Relaxed structures: MgSnO3

In strained MgSnO3, one Sn atom in 7 was replaced by Al or V. All runs used one cell of 35 atoms, in which the atoms and the lattice normal to the strained plane relaxed.

MgSnO3 (R3m), under +2% of biaxial strain in the (0001) plane (on the ordered crystal's own axes), relaxed in rev-vdW-DF2 (VASP):
{"group": "R3m", "cell": {"a": 3.333, "c": 22.086}, "sites": [["Mg", "3a", 0, 0, 0.5781], ["O", "3a", 0, 0, 0.0251], ["O", "3a", 0, 0, 0.2457], ["O", "3a", 0, 0, 0.7789], ["Sn", "3a", 0, 0, 0.4013]]}

Al substituting for Sn in MgSnO3 (R3m), under +2% of biaxial strain in the (0001) plane (on the ordered crystal's own axes), 1 in 7, spin-polarized, relaxed in rev-vdW-DF2 (VASP):
{"group": "R3", "cell": {"a": 8.818, "c": 21.6}, "sites": [["Al", "3a", 0, 0, 0.741], ["Mg", "3a", 0, 0, 0.5759], ["Mg", "9b", 0.0484, 0.2386, 0.2318], ["Mg", "9b", 0.1428, 0.7139, 0.5606], ["O", "3a", 0, 0, 0.1162], ["O", "3a", 0, 0, 0.3644], ["O", "3a", 0, 0, 0.9022], ["O", "9b", 0.0441, 0.2236, 0.7843], ["O", "9b", 0.0479, 0.2377, 0.5652], ["O", "9b", 0.0484, 0.2414, 0.0292], ["O", "9b", 0.1401, 0.7153, 0.1183], ["O", "9b", 0.1435, 0.715, 0.8982], ["O", "9b", 0.1532, 0.7114, 0.3636], ["Sn", "9b", 0.0535, 0.2448, 0.4082], ["Sn", "9b", 0.142, 0.7205, 0.7397]]}
